Relaxed structures: HfZr2Se3Te3

In HfZr2Se3Te3, every Hf atom was replaced by Mo or Sn. Each began in the structure of HfZr2Se3Te3, and the atoms and the lattice relaxed within its symmetry.

HfZr2Se3Te3 (Cm), relaxed in r2SCAN+rVV10 (our DFT code):
{"group": "Cm", "cell": {"a": 14.655, "b": 3.865, "c": 9.538, "beta": 107.92}, "sites": [["Hf", "2a", 0.1686, 0.5, 0.3316], ["Se", "2a", 0.0241, 0.5, 0.8142], ["Se", "2a", 0.1451, 0, 0.5125], ["Se", "2a", 0.1912, 0, 0.148], ["Te", "2a", 0.2948, 0.5, 0.8651], ["Te", "2a", 0.3733, 0.5, 0.4672], ["Te", "2a", 0.4649, 0, 0.1991], ["Zr", "2a", 0.0047, 0, 0.9965], ["Zr", "2a", 0.3334, 0, 0.6658]]}

HfZr2Se3Te3 (Cm), relaxed in BEEF-vdW (VASP):
{"group": "Cm", "cell": {"a": 15.284, "b": 3.871, "c": 9.897, "beta": 110.69}, "sites": [["Hf", "2a", 0.3316, 0, 0.6683], ["Se", "2a", 0.3118, 0.5, 0.8474], ["Se", "2a", 0.3521, 0.5, 0.4919], ["Se", "2a", 0.4783, 0, 0.1795], ["Te", "2a", 0.0331, 0.5, 0.8044], ["Te", "2a", 0.1288, 0, 0.5293], ["Te", "2a", 0.2027, 0, 0.142], ["Zr", "2a", 0.1656, 0.5, 0.3351], ["Zr", "2a", 0.4961, 0.5, 0.0022]]}

MoZr2Se3Te3 (Cm), spin-polarized, not the ground state, unstable to distortion according to a learned potential, relaxed in rVV10 (our DFT code):
{"group": "Cm", "cell": {"a": 14.538, "b": 3.865, "c": 9.385, "beta": 109.25}, "sites": [["Mo", "2a", 0.3312, 0, 0.6685], ["Se", "2a", 0.3002, 0.5, 0.8422], ["Se", "2a", 0.3636, 0.5, 0.4953], ["Se", "2a", 0.4729, 0, 0.1885], ["Te", "2a", 0.0353, 0.5, 0.797], ["Te", "2a", 0.126, 0, 0.5368], ["Te", "2a", 0.2084, 0, 0.1316], ["Zr", "2a", 0.1742, 0.5, 0.3424], ["Zr", "2a", 0.488, 0.5, 0.9978]]}

MoZr2Se3Te3 (Cm), spin-polarized, not the ground state, unstable to distortion according to a learned potential, relaxed in BEEF-vdW (VASP):
{"group": "Cm", "cell": {"a": 15.167, "b": 3.844, "c": 9.69, "beta": 112.51}, "sites": [["Mo", "2a", 0.3314, 0, 0.6692], ["Se", "2a", 0.3047, 0.5, 0.8367], ["Se", "2a", 0.3589, 0.5, 0.5008], ["Se", "2a", 0.4771, 0, 0.1789], ["Te", "2a", 0.0316, 0.5, 0.8002], ["Te", "2a", 0.1301, 0, 0.5331], ["Te", "2a", 0.2042, 0, 0.1416], ["Zr", "2a", 0.1728, 0.5, 0.345], ["Zr", "2a", 0.4892, 0.5, 0.9943]]}

SnZr2Se3Te3 (Cm), relaxed in rVV10 (our DFT code):
{"group": "Cm", "cell": {"a": 14.604, "b": 3.946, "c": 9.592, "beta": 104.99}, "sites": [["Se", "2a", 0.0284, 0.5, 0.7983], ["Se", "2a", 0.1482, 0, 0.5449], ["Se", "2a", 0.1871, 0, 0.1335], ["Sn", "2a", 0.1614, 0.5, 0.3405], ["Te", "2a", 0.2962, 0.5, 0.8765], ["Te", "2a", 0.3737, 0.5, 0.4681], ["Te", "2a", 0.458, 0, 0.1833], ["Zr", "2a", 0.0101, 0, 0.9811], ["Zr", "2a", 0.3368, 0, 0.6737]]}

SnZr2Se3Te3 (Cm), relaxed in BEEF-vdW (VASP):
{"group": "Cm", "cell": {"a": 15.523, "b": 3.93, "c": 9.89, "beta": 109.14}, "sites": [["Se", "2a", 0.3181, 0.5, 0.8586], ["Se", "2a", 0.3458, 0.5, 0.4641], ["Se", "2a", 0.4789, 0, 0.1948], ["Sn", "2a", 0.3383, 0, 0.661], ["Te", "2a", 0.0349, 0.5, 0.8203], ["Te", "2a", 0.1344, 0, 0.5282], ["Te", "2a", 0.1961, 0, 0.1301], ["Zr", "2a", 0.1632, 0.5, 0.3271], ["Zr", "2a", 0.4901, 0.5, 0.0158]]}
